Relaxed structures: GaAl5N4P2

In GaAl5N4P2, one P atom in 8 (site 2 of 2) was replaced by Si, S or Ge. All runs used one cell of 48 atoms, in which the atoms and the lattice relaxed.

GaAl5N4P2 (Cm), relaxed in r2SCAN+rVV10:
{"group": "Cm", "cell": {"a": 17.682, "b": 3.352, "c": 5.388, "beta": 90.06}, "sites": [["Al", "2a", 0.0378, 0.5, 0.5242], ["Al", "2a", 0.0901, 0, 0.9509], ["Al", "2a", 0.2421, 0, 0.4528], ["Al", "2a", 0.2958, 0.5, 0.025], ["Al", "2a", 0.4424, 0, 0.0193], ["Ga", "2a", 0.3917, 0.5, 0.5215], ["N", "2a", 0.0398, 0.5, 0.8746], ["N", "2a", 0.2911, 0.5, 0.3748], ["N", "2a", 0.3961, 0.5, 0.9004], ["N", "2a", 0.4397, 0, 0.3845], ["P", "2a", 0.1108, 0, 0.3754], ["P", "2a", 0.2224, 0, 0.8766]]}

Si substituting for P (site 2 of 2) in GaAl5N4P2 (Cm), 1 in 8, spin-polarized, relaxed in r2SCAN:
48
Lattice="0.001 -6.6311 -5.4191 -0.0007 -6.6311 5.4191 -8.9499 1.6581 0.0014" pbc="T T T"
Al -1.589 -6.632 -5.127
N -7.078 -4.972 -4.877
P -3.966 -6.629 -4.722
Ga -6.994 -8.286 -2.831
Al -0.667 -8.312 -2.815
Ga -7.014 -4.971 -2.828
Al -0.681 -4.955 -2.816
Al -4.347 -3.304 -2.474
Al -4.341 -6.629 -2.445
N -7.875 -6.636 -2.081
N -7.894 -3.318 -2.08
P -1.999 -10.025 -2.028
N -5.215 -8.301 -2.031
P -2 -6.636 -1.989
N -5.228 -4.958 -2.032
P -2.002 -3.233 -2.03
N -5.253 -1.671 -2.028
Al -5.296 -11.611 -0.133
Al -7.925 -9.947 -0.098
Al -5.299 -8.298 -0.144
Al -7.902 -6.637 -0.114
Al -5.304 -4.966 -0.144
Al -7.908 -3.308 -0.116
Al -5.289 -1.649 -0.136
Al -7.92 -0.001 -0.096
Al -1.608 -9.96 0.262
Al -1.616 -6.631 0.332
Al -1.61 -3.302 0.26
N -7.071 -8.296 0.539
N -7.079 -4.969 0.54
N -7.066 -1.656 0.54
N -0.682 -8.313 0.643
P -3.99 -6.63 0.647
N -0.686 -4.948 0.643
N -0.691 -11.592 0.722
P -3.961 -9.947 0.667
P -3.962 -3.317 0.667
N -0.688 -1.672 0.722
Al -0.612 -8.239 2.526
Al -0.614 -5.018 2.526
Ga -7.02 -8.302 2.59
Ga -7.012 -4.964 2.598
Al -4.412 -6.633 2.924
Al -4.343 -3.328 2.946
N -7.865 -6.636 3.337
N -7.87 -3.302 3.337
Si -2.092 -6.63 3.402
N -5.25 -4.963 3.394

Si substituting for P (site 2 of 2) in GaAl5N4P2 (Cm), 1 in 8, spin-polarized, relaxed in PBEsol:
48
Lattice="0.0011 -6.6265 -5.4026 -0.0003 -6.6265 5.4026 -8.9731 1.6572 0.0012" pbc="T T T"
Al -1.577 -6.628 -5.104
N -7.095 -4.968 -4.857
P -3.956 -6.623 -4.717
Ga -7.018 -8.28 -2.826
Al -0.669 -8.309 -2.798
Ga -7.038 -4.967 -2.824
Al -0.685 -4.95 -2.798
Al -4.368 -3.301 -2.463
Al -4.364 -6.624 -2.436
N -7.892 -6.631 -2.074
N -7.913 -3.316 -2.073
P -2.02 -10.022 -2.027
N -5.24 -8.295 -2.031
P -2.021 -6.633 -1.989
N -5.254 -4.954 -2.032
P -2.022 -3.226 -2.029
N -5.28 -1.67 -2.028
Al -5.309 -11.604 -0.129
Al -7.939 -9.94 -0.1
Al -5.312 -8.291 -0.139
Al -7.914 -6.632 -0.115
Al -5.317 -4.963 -0.139
Al -7.92 -3.305 -0.116
Al -5.302 -1.646 -0.133
Al -7.934 -0.001 -0.098
Al -1.601 -9.953 0.267
Al -1.609 -6.626 0.331
Al -1.603 -3.3 0.264
N -7.088 -8.29 0.544
N -7.096 -4.965 0.546
N -7.082 -1.655 0.545
N -0.675 -8.305 0.635
P -3.981 -6.625 0.639
N -0.679 -4.946 0.635
N -0.683 -11.583 0.719
P -3.955 -9.94 0.658
P -3.957 -3.315 0.657
N -0.679 -1.672 0.718
Al -0.614 -8.228 2.524
Al -0.617 -5.02 2.523
Ga -7.046 -8.297 2.579
Ga -7.038 -4.959 2.586
Al -4.439 -6.628 2.916
Al -4.364 -3.325 2.94
N -7.884 -6.632 3.329
N -7.889 -3.298 3.329
Si -2.116 -6.626 3.391
N -5.276 -4.959 3.377

Si substituting for P (site 2 of 2) in GaAl5N4P2 (Cm), 1 in 8, spin-polarized, relaxed in r2SCAN+rVV10:
48
Lattice="0.0012 -6.6201 -5.409 -0.0005 -6.6201 5.409 -8.9397 1.6556 0.0014" pbc="T T T"
Al -1.585 -6.621 -5.115
N -7.07 -4.963 -4.868
P -3.958 -6.617 -4.714
Ga -6.987 -8.272 -2.828
Al -0.666 -8.299 -2.808
Ga -7.007 -4.963 -2.825
Al -0.68 -4.947 -2.809
Al -4.344 -3.298 -2.469
Al -4.338 -6.618 -2.438
N -7.864 -6.624 -2.077
N -7.884 -3.312 -2.076
P -2 -10.01 -2.025
N -5.211 -8.287 -2.028
P -2 -6.625 -1.985
N -5.225 -4.949 -2.029
P -2.003 -3.227 -2.027
N -5.25 -1.668 -2.026
Al -5.289 -11.592 -0.132
Al -7.914 -9.931 -0.099
Al -5.293 -8.284 -0.143
Al -7.891 -6.626 -0.115
Al -5.298 -4.957 -0.143
Al -7.897 -3.302 -0.116
Al -5.283 -1.645 -0.136
Al -7.91 0 -0.097
Al -1.604 -9.943 0.263
Al -1.613 -6.62 0.333
Al -1.606 -3.296 0.262
N -7.063 -8.282 0.539
N -7.071 -4.96 0.54
N -7.058 -1.653 0.54
N -0.679 -8.299 0.641
P -3.983 -6.619 0.645
N -0.683 -4.939 0.641
N -0.688 -11.573 0.721
P -3.953 -9.93 0.665
P -3.955 -3.311 0.665
N -0.685 -1.67 0.721
Al -0.611 -8.225 2.522
Al -0.613 -5.011 2.522
Ga -7.014 -8.288 2.583
Ga -7.005 -4.955 2.591
Al -4.411 -6.622 2.918
Al -4.34 -3.322 2.942
N -7.855 -6.625 3.331
N -7.86 -3.296 3.331
Si -2.093 -6.62 3.395
N -5.246 -4.954 3.387

S substituting for P (site 2 of 2) in GaAl5N4P2 (Cm), 1 in 8, relaxed in r2SCAN:
48
Lattice="0.0021 -6.7152 -5.4036 -0.0025 -6.7152 5.4035 -8.8598 1.6785 0.0038" pbc="T T T"
Al -1.598 -6.714 -5.036
N -7.016 -5.036 -4.861
P -3.941 -6.716 -4.79
Ga -6.949 -8.39 -2.802
Al -0.661 -8.419 -2.837
Ga -6.953 -5.04 -2.801
Al -0.656 -5.011 -2.836
Al -4.303 -6.715 -2.49
Al -4.304 -3.367 -2.448
N -7.805 -6.716 -2.064
P -1.975 -6.714 -2.094
N -7.798 -3.358 -2.064
P -1.974 -10.1 -2.028
N -5.151 -8.38 -2.023
N -5.15 -5.052 -2.023
P -1.974 -3.332 -2.029
N -5.153 -1.68 -2.024
Al -5.251 -11.735 -0.139
Al -7.832 -10.071 -0.095
Al -5.233 -8.38 -0.131
Al -7.837 -6.71 -0.099
Al -5.227 -5.05 -0.133
Al -7.834 -3.366 -0.097
Al -5.253 -1.697 -0.14
Al -7.835 0.001 -0.096
Al -1.599 -6.716 0.186
Al -1.606 -10.066 0.266
Al -1.604 -3.364 0.265
N -7.015 -8.387 0.537
N -7.005 -5.041 0.536
N -7.023 -1.682 0.54
N -0.711 -11.75 0.667
P -3.944 -10.07 0.67
N -0.72 -8.368 0.686
P -3.907 -6.716 0.714
N -0.718 -5.064 0.686
P -3.942 -3.359 0.67
N -0.713 -1.679 0.666
Ga -6.953 -8.396 2.593
Al -0.646 -8.416 2.562
Ga -6.944 -5.036 2.587
Al -0.644 -5.015 2.563
Al -4.324 -6.716 2.985
Al -4.303 -3.349 2.956
N -7.805 -6.702 3.339
N -7.803 -3.37 3.34
S -1.898 -6.715 3.42
N -5.15 -5.034 3.38

S substituting for P (site 2 of 2) in GaAl5N4P2 (Cm), 1 in 8, relaxed in PBEsol:
48
Lattice="0.0019 -6.7173 -5.3842 -0.0029 -6.7171 5.384 -8.88 1.6787 0.0039" pbc="T T T"
Al -1.594 -6.716 -5.004
N -7.036 -5.038 -4.835
Ga -6.97 -8.394 -2.795
Al -0.662 -8.425 -2.822
Ga -6.975 -5.041 -2.795
Al -0.656 -5.008 -2.821
Al -4.325 -6.718 -2.481
Al -4.326 -3.368 -2.434
N -7.819 -6.719 -2.058
P -1.991 -6.716 -2.101
N -7.81 -3.357 -2.057
P -1.992 -10.104 -2.025
N -5.174 -8.382 -2.022
N -5.173 -5.055 -2.023
P -1.993 -3.331 -2.026
N -5.175 -1.681 -2.023
Al -5.268 -11.737 -0.133
Al -7.845 -10.073 -0.096
Al -5.246 -8.38 -0.125
Al -7.85 -6.713 -0.099
Al -5.239 -5.055 -0.127
Al -7.846 -3.368 -0.096
Al -5.269 -1.7 -0.134
Al -7.847 0 -0.097
Al -1.594 -6.718 0.183
Al -1.6 -10.068 0.274
Al -1.597 -3.366 0.272
N -7.033 -8.389 0.542
N -7.022 -5.044 0.541
N -7.042 -1.684 0.547
P -3.943 -0.002 0.598
N -0.706 -11.751 0.66
P -3.942 -10.073 0.66
N -0.716 -8.37 0.677
P -3.903 -6.719 0.708
N -0.714 -5.067 0.677
P -3.938 -3.36 0.66
N -0.708 -1.681 0.659
Ga -6.972 -8.397 2.58
Al -0.648 -8.416 2.557
Ga -6.962 -5.039 2.574
Al -0.646 -5.018 2.557
Al -4.335 -6.718 2.986
Al -4.325 -3.35 2.951
N -7.818 -6.704 3.325
N -7.815 -3.371 3.326
S -1.91 -6.716 3.409
N -5.172 -5.036 3.362

S substituting for P (site 2 of 2) in GaAl5N4P2 (Cm), 1 in 8, relaxed in r2SCAN+rVV10:
48
Lattice="0.002 -6.7047 -5.3933 -0.0025 -6.7046 5.3932 -8.8478 1.6759 0.0037" pbc="T T T"
Al -1.595 -6.703 -5.024
N -7.007 -5.028 -4.85
P -3.934 -6.706 -4.783
Ga -6.941 -8.377 -2.799
Al -0.66 -8.407 -2.831
Ga -6.944 -5.032 -2.798
Al -0.655 -5.002 -2.83
Al -4.3 -6.705 -2.485
Al -4.301 -3.361 -2.442
N -7.793 -6.706 -2.061
P -1.974 -6.703 -2.092
N -7.786 -3.352 -2.06
P -1.974 -10.085 -2.024
N -5.147 -8.367 -2.02
N -5.145 -5.045 -2.021
P -1.975 -3.326 -2.025
N -5.148 -1.677 -2.022
Al -5.245 -11.716 -0.138
Al -7.82 -10.055 -0.096
Al -5.226 -8.365 -0.13
Al -7.825 -6.7 -0.1
Al -5.219 -5.043 -0.132
Al -7.822 -3.361 -0.098
Al -5.247 -1.695 -0.139
Al -7.823 0.001 -0.097
Al -1.596 -6.705 0.186
Al -1.603 -10.05 0.268
Al -1.6 -3.359 0.266
N -7.006 -8.373 0.537
N -6.996 -5.034 0.536
N -7.014 -1.679 0.541
N -0.709 -11.73 0.665
P -3.937 -10.054 0.669
N -0.718 -8.355 0.683
P -3.899 -6.706 0.714
N -0.716 -5.056 0.683
P -3.934 -3.353 0.668
N -0.711 -1.677 0.664
Ga -6.944 -8.382 2.586
Al -0.645 -8.402 2.558
Ga -6.934 -5.029 2.58
Al -0.643 -5.008 2.558
Al -4.317 -6.705 2.984
Al -4.3 -3.344 2.952
N -7.793 -6.691 3.332
N -7.79 -3.365 3.333
S -1.897 -6.704 3.415
N -5.145 -5.026 3.373

Ge substituting for P (site 2 of 2) in GaAl5N4P2 (Cm), 1 in 8, spin-polarized, relaxed in r2SCAN:
48
Lattice="0.0011 -6.638 -5.4204 -0.0005 -6.638 5.4204 -8.9498 1.66 0.0013" pbc="T T T"
Al -1.6 -6.639 -5.102
N -7.079 -4.976 -4.88
P -3.975 -6.635 -4.711
Ga -6.991 -8.294 -2.833
Al -0.664 -8.321 -2.815
Ga -7.011 -4.976 -2.831
Al -0.678 -4.961 -2.815
Al -4.344 -3.307 -2.476
Al -4.343 -6.636 -2.435
N -7.87 -6.642 -2.082
N -7.891 -3.321 -2.081
P -1.996 -10.03 -2.03
N -5.214 -8.313 -2.031
P -1.997 -6.643 -1.992
N -5.228 -4.959 -2.032
P -1.999 -3.242 -2.032
N -5.25 -1.671 -2.031
Al -5.295 -11.624 -0.134
Al -7.926 -9.958 -0.099
Al -5.301 -8.31 -0.145
Al -7.901 -6.644 -0.115
Al -5.306 -4.967 -0.144
Al -7.908 -3.31 -0.117
Al -5.288 -1.649 -0.137
Al -7.921 0 -0.097
Al -1.608 -9.971 0.261
Al -1.617 -6.638 0.331
Al -1.61 -3.304 0.259
N -7.073 -8.306 0.539
N -7.081 -4.973 0.54
N -7.067 -1.657 0.539
N -0.681 -8.322 0.642
P -3.995 -6.637 0.636
N -0.686 -4.952 0.642
N -0.693 -11.604 0.723
P -3.96 -9.958 0.665
P -3.962 -3.32 0.665
N -0.688 -1.674 0.723
Al -0.607 -8.259 2.524
Al -0.61 -5.012 2.523
Ga -7.018 -8.312 2.591
Ga -7.013 -4.968 2.598
Al -4.418 -6.639 2.912
Al -4.342 -3.331 2.946
N -7.862 -6.645 3.336
N -7.867 -3.304 3.337
Ge -2.093 -6.637 3.412
N -5.248 -4.969 3.393

Ge substituting for P (site 2 of 2) in GaAl5N4P2 (Cm), 1 in 8, spin-polarized, relaxed in PBEsol:
48
Lattice="0.0006 -6.6278 -5.4085 0.0002 -6.6278 5.4085 -8.9778 1.6576 0.0002" pbc="T T T"
Al -1.589 -6.629 -5.067
N -7.101 -4.968 -4.865
P -3.971 -6.624 -4.709
Ga -7.019 -8.282 -2.831
Al -0.664 -8.318 -2.798
Ga -7.042 -4.968 -2.829
Al -0.682 -4.944 -2.798
Al -4.37 -3.301 -2.469
Al -4.373 -6.625 -2.429
N -7.892 -6.632 -2.076
N -7.915 -3.317 -2.075
P -2.018 -10.032 -2.029
N -5.242 -8.301 -2.032
P -2.021 -6.635 -2.004
N -5.258 -4.951 -2.034
P -2.021 -3.219 -2.032
N -5.281 -1.669 -2.034
Al -5.313 -11.607 -0.133
Al -7.945 -9.942 -0.101
Al -5.317 -8.297 -0.141
Al -7.916 -6.633 -0.117
Al -5.322 -4.959 -0.141
Al -7.923 -3.306 -0.118
Al -5.305 -1.645 -0.136
Al -7.939 0 -0.098
Al -1.602 -9.955 0.265
Al -1.611 -6.628 0.317
Al -1.604 -3.299 0.263
N -7.093 -8.292 0.544
N -7.1 -4.965 0.546
N -7.087 -1.655 0.543
N -0.676 -8.305 0.63
P -3.985 -6.626 0.627
N -0.681 -4.949 0.631
N -0.684 -11.583 0.724
P -3.957 -9.944 0.657
P -3.958 -3.313 0.656
N -0.679 -1.675 0.724
Al -0.604 -8.232 2.517
Al -0.607 -5.017 2.517
Ga -7.049 -8.3 2.581
Ga -7.041 -4.959 2.588
Al -4.45 -6.629 2.903
Al -4.365 -3.326 2.941
N -7.885 -6.634 3.331
N -7.891 -3.298 3.331
Ge -2.122 -6.627 3.421
N -5.277 -4.961 3.378

Ge substituting for P (site 2 of 2) in GaAl5N4P2 (Cm), 1 in 8, spin-polarized, relaxed in r2SCAN+rVV10:
48
Lattice="0.001 -6.6263 -5.4108 -0.0003 -6.6263 5.4108 -8.9391 1.6571 0.001" pbc="T T T"
Al -1.596 -6.628 -5.092
N -7.071 -4.967 -4.872
P -3.968 -6.623 -4.703
Ga -6.983 -8.28 -2.831
Al -0.663 -8.306 -2.808
Ga -7.004 -4.967 -2.828
Al -0.678 -4.952 -2.809
Al -4.341 -3.301 -2.471
Al -4.34 -6.624 -2.429
N -7.86 -6.63 -2.079
N -7.881 -3.316 -2.078
P -1.996 -10.014 -2.026
N -5.21 -8.298 -2.028
P -1.997 -6.632 -1.988
N -5.224 -4.95 -2.03
P -1.999 -3.235 -2.028
N -5.246 -1.668 -2.028
Al -5.289 -11.603 -0.134
Al -7.916 -9.941 -0.1
Al -5.295 -8.296 -0.144
Al -7.89 -6.632 -0.116
Al -5.3 -4.958 -0.144
Al -7.897 -3.305 -0.118
Al -5.282 -1.646 -0.137
Al -7.91 0 -0.098
Al -1.604 -9.953 0.262
Al -1.614 -6.626 0.333
Al -1.606 -3.298 0.26
N -7.065 -8.291 0.538
N -7.073 -4.964 0.54
N -7.059 -1.654 0.538
N -0.679 -8.307 0.64
P -3.988 -6.625 0.634
N -0.684 -4.943 0.64
N -0.69 -11.584 0.722
P -3.953 -9.94 0.664
P -3.955 -3.314 0.664
N -0.686 -1.671 0.722
Al -0.605 -8.243 2.52
Al -0.609 -5.004 2.519
Ga -7.011 -8.298 2.584
Ga -7.005 -4.959 2.591
Al -4.415 -6.628 2.907
Al -4.338 -3.325 2.942
N -7.852 -6.633 3.331
N -7.857 -3.298 3.331
Ge -2.093 -6.626 3.406
N -5.244 -4.961 3.386
